Relaxed structures: TiO2

Superlattices of TiO2 and SnO2 were built with (001) interfaces. Each has n planes of Ti and then n of Sn, and n was varied. Each stands free: its atoms and lattice relaxed, so the two kinds of layer share one in-plane lattice. The two pure crystals are given unstrained, in the same structure.

TiSnO4 (I-4m2), 1 + 1 superlattice, relaxed in r2SCAN (VASP):
{"group": "I-4m2", "cell": {"a": 3.861, "c": 10.209}, "sites": [["O", "4e", 0, 0, 0.3046], ["O", "4f", 0, 0.5, 0.0423], ["Sn", "2c", 0, 0.5, 0.25], ["Ti", "2b", 0, 0, 0.5]]}

TiSnO4 (I-4m2), 1 + 1 superlattice, relaxed in LDA (SIESTA):
{"group": "I-4m2", "cell": {"a": 3.822, "c": 10.353}, "sites": [["O", "4e", 0, 0, 0.3092], ["O", "4f", 0, 0.5, 0.0424], ["Sn", "2c", 0, 0.5, 0.25], ["Ti", "2b", 0, 0, 0.5]]}

TiSnO4 (Pmma), 2 + 2 superlattice, relaxed in r2SCAN (VASP):
{"group": "Pmma", "cell": {"a": 3.912, "b": 3.849, "c": 10.054}, "sites": [["O", "2e", 0.25, 0, 0.0788], ["O", "2e", 0.25, 0, 0.6564], ["O", "2f", 0.25, 0.5, 0.4215], ["O", "2f", 0.25, 0.5, 0.8136], ["Sn", "2e", 0.25, 0, 0.8688], ["Ti", "2f", 0.25, 0.5, 0.6136]]}

SnO2 (I41/amd), relaxed in LDA (SIESTA):
{"group": "I4_1/amd", "origin": 2, "cell": {"a": 4.023, "c": 10.288}, "sites": [["O", "8e", 0, 0.25, 0.0773], ["Sn", "4a", 0, 0.25, 0.875]]}
